Mg2CdZn5O8 (R3m)

The starting structure is that of ZnO (F-43m), with 1/4 of the Zn replaced by Mg and 1/8 of the Zn replaced by Cd in one ordered arrangement.

Method
PBE: plane-wave DFT (Quantum ESPRESSO), gave the structure
SevenNet-0: machine-learned potential, relaxed for itself
SCAN: meta-GGA DFT (VASP), at the PBE geometry

Computing times, on virtual CPUs of a shared server
Method | k-points | One run
PBE (Quantum ESPRESSO) | 9×9×9 | 7.7 min on 16 CPUs
SCAN (VASP) | 9×9×9 | not given
SevenNet-0 | n/a | under 1 s on 1 CPU
One run is the wall time to compute the 16-atom cell from scratch, at fixed geometry with those k-points, plus any analysis of its bands, orbitals and charges, which differs between methods.

Structure
data_Mg2CdZn5O8
_symmetry_space_group_name_H-M 'R3m'
_symmetry_Int_Tables_number 160
_cell_length_a 3.297
_cell_length_b 3.297
_cell_length_c 65.313
_cell_angle_alpha 90
_cell_angle_beta 90
_cell_angle_gamma 120
loop_
_atom_site_label
_atom_site_fract_x
_atom_site_fract_y
_atom_site_fract_z
O1 0 0 0.6529
O2 0 0 0.2791
O3 0 0 0.9059
O4 0 0 0.5319
O5 0 0 0.158
O6 0 0 0.784
O7 0 0 0.4101
O8 0 0 0.0267
Mg1 0 0 0.6225
Mg2 0 0 0.2486
Zn1 0 0 0.9966
Zn2 0 0 0.8754
Zn3 0 0 0.5014
Zn4 0 0 0.1274
Zn5 0 0 0.7534
Cd1 0 0 0.3759

Mg has 4 O at 1.99 to 2.01 Å; Zn has 4 O at 1.97 to 2.02 Å; Cd has 4 O at 2.17 to 2.23 Å.

Stability
At 0 K, SevenNet-0 finds no imaginary vibration in a supercell of 64 atoms.

Properties
Property | PBE | SevenNet-0 | SCAN
Band gap (eV) | 0.37 | n/a | 0.62
Formation energy (eV/atom) | −1.635 | −1.687 | n/a
Volume per atom (Å³) | 12.81 | 12.90 | n/a
Bulk modulus (GPa) | n/a | 118 | n/a

In PBE the valence edge is mainly O p. Local-orbital PBE in the program CP2K has no result, as its relaxation didn't settle in 14 steps.